Relaxed structures: In3Ga2As2Sb3

A uniaxial stress strained In3Ga2As2Sb3 along [100]. Positive strain is tensile. Indices refer to the conventional cell of the ordered crystal (Cm). The atoms and the rest of the lattice relaxed, so that the only stress is the imposed one.

In3Ga2As2Sb3 (Cm), -1.5% uniaxial strain along [100], relaxed in PBEsol (VASP):
{"group": "Cm", "cell": {"a": 14.31, "b": 4.375, "c": 10.694, "beta": 119.27}, "sites": [["As", "2a", 0.1141, 0.5, 0.6802], ["As", "2a", 0.2049, 0, 0.0446], ["Ga", "2a", 0.1963, 0, 0.8083], ["Ga", "2a", 0.2876, 0.5, 0.1731], ["In", "2a", 0.008, 0, 0.0036], ["In", "2a", 0.1006, 0.5, 0.4254], ["In", "2a", 0.4076, 0, 0.5918], ["Sb", "2a", 0.2961, 0.5, 0.4256], ["Sb", "2a", 0.3918, 0, 0.8425], ["Sb", "2a", 0.493, 0.5, 0.2549]]}

In3Ga2As2Sb3 (Cm), -0.75% uniaxial strain along [100], relaxed in PBEsol (VASP):
{"group": "Cm", "cell": {"a": 14.419, "b": 4.37, "c": 10.695, "beta": 119.55}, "sites": [["As", "2a", 0.1138, 0.5, 0.6798], ["As", "2a", 0.2045, 0, 0.0445], ["Ga", "2a", 0.1967, 0, 0.8083], ["Ga", "2a", 0.2879, 0.5, 0.1736], ["In", "2a", 0.0084, 0, 0.0037], ["In", "2a", 0.101, 0.5, 0.4251], ["In", "2a", 0.4082, 0, 0.5924], ["Sb", "2a", 0.2958, 0.5, 0.4259], ["Sb", "2a", 0.3914, 0, 0.8424], ["Sb", "2a", 0.4924, 0.5, 0.2544]]}

In3Ga2As2Sb3 (Cm), +0.75% uniaxial strain along [100], relaxed in PBEsol (VASP):
{"group": "Cm", "cell": {"a": 14.637, "b": 4.361, "c": 10.701, "beta": 120.12}, "sites": [["As", "2a", 0.1132, 0.5, 0.6788], ["As", "2a", 0.2037, 0, 0.0443], ["Ga", "2a", 0.1972, 0, 0.8084], ["Ga", "2a", 0.2884, 0.5, 0.1745], ["In", "2a", 0.0092, 0, 0.0039], ["In", "2a", 0.1017, 0.5, 0.4243], ["In", "2a", 0.4094, 0, 0.5936], ["Sb", "2a", 0.2953, 0.5, 0.4265], ["Sb", "2a", 0.3907, 0, 0.8422], ["Sb", "2a", 0.4913, 0.5, 0.2534]]}

In3Ga2As2Sb3 (Cm), +1.5% uniaxial strain along [100], relaxed in PBEsol (VASP):
{"group": "Cm", "cell": {"a": 14.746, "b": 4.357, "c": 10.707, "beta": 120.42}, "sites": [["As", "2a", 0.113, 0.5, 0.6784], ["As", "2a", 0.2034, 0, 0.0442], ["Ga", "2a", 0.1974, 0, 0.8084], ["Ga", "2a", 0.2887, 0.5, 0.175], ["In", "2a", 0.0095, 0, 0.004], ["In", "2a", 0.102, 0.5, 0.424], ["In", "2a", 0.41, 0, 0.5942], ["Sb", "2a", 0.2951, 0.5, 0.4268], ["Sb", "2a", 0.3903, 0, 0.8421], ["Sb", "2a", 0.4908, 0.5, 0.2529]]}

In3Ga2As2Sb3 (Cm), +1.5% uniaxial strain along [100], other dimensions held, relaxed in PBEsol (VASP):
{"group": "Cm", "cell": {"a": 14.746, "b": 4.366, "c": 10.737, "beta": 120.2}, "sites": [["As", "2a", 0.2965, 0.5, 0.9558], ["As", "2a", 0.3871, 0, 0.3219], ["Ga", "2a", 0.2113, 0, 0.8248], ["Ga", "2a", 0.3027, 0.5, 0.1916], ["In", "2a", 0.0902, 0.5, 0.4058], ["In", "2a", 0.3982, 0, 0.5762], ["In", "2a", 0.4907, 0.5, 0.9961], ["Sb", "2a", 0.0091, 0, 0.747], ["Sb", "2a", 0.1095, 0.5, 0.1577], ["Sb", "2a", 0.2047, 0, 0.573]]}
